Relaxed structures: NaNbO2

The Na and Nb atoms of NaNbO2 were arranged in different patterns on the sites that they share. All patterns used one cell of 16 atoms with 8 of these sites, and the atoms and the lattice relaxed.

NaNbO2 (P63/mmc), relaxed in PBE (VASP):
{"group": "P6_3/mmc", "cell": {"a": 2.977, "c": 11.651}, "sites": [["Na", "2a", 0, 0, 0], ["Nb", "2c", "1/3", "2/3", 0.25], ["O", "4f", "1/3", "2/3", 0.6378]]}
